Relaxed structures: Ga3InP4

In Ga3InP4, one Ga atom in 12 was replaced by Co or Zn. All runs used one cell of 32 atoms, in which the atoms and the lattice relaxed.

Co substituting for Ga in Ga3InP4 (P-43m), 1 in 12, spin-polarized, relaxed in PBEsol (Quantum ESPRESSO):
{"group": "I-42m", "cell": {"a": 11.006, "c": 11.082}, "sites": [["Co", "2b", 0, 0, 0.5], ["Ga", "2a", 0, 0, 0], ["Ga", "4c", 0, 0.5, 0], ["Ga", "16j", 0.0009, 0.2478, 0.7489], ["In", "8i", 0.2455, 0.2455, 0.5015], ["P", "8i", 0.1099, 0.1099, 0.6242], ["P", "8i", 0.1213, 0.1213, 0.1293], ["P", "16j", 0.1201, 0.3792, 0.3695]]}

Zn substituting for Ga in Ga3InP4 (P-43m), 1 in 12, relaxed in PBEsol (Quantum ESPRESSO):
{"group": "I-42m", "cell": {"a": 11.068, "c": 11.103}, "sites": [["Ga", "2a", 0, 0, 0], ["Ga", "4c", 0, 0.5, 0], ["Ga", "16j", 0.0021, 0.2494, 0.7499], ["In", "8i", 0.2485, 0.2485, 0.5017], ["P", "8i", 0.1185, 0.1185, 0.6303], ["P", "8i", 0.12, 0.12, 0.1301], ["P", "16j", 0.1193, 0.3792, 0.3703], ["Zn", "2b", 0, 0, 0.5]]}
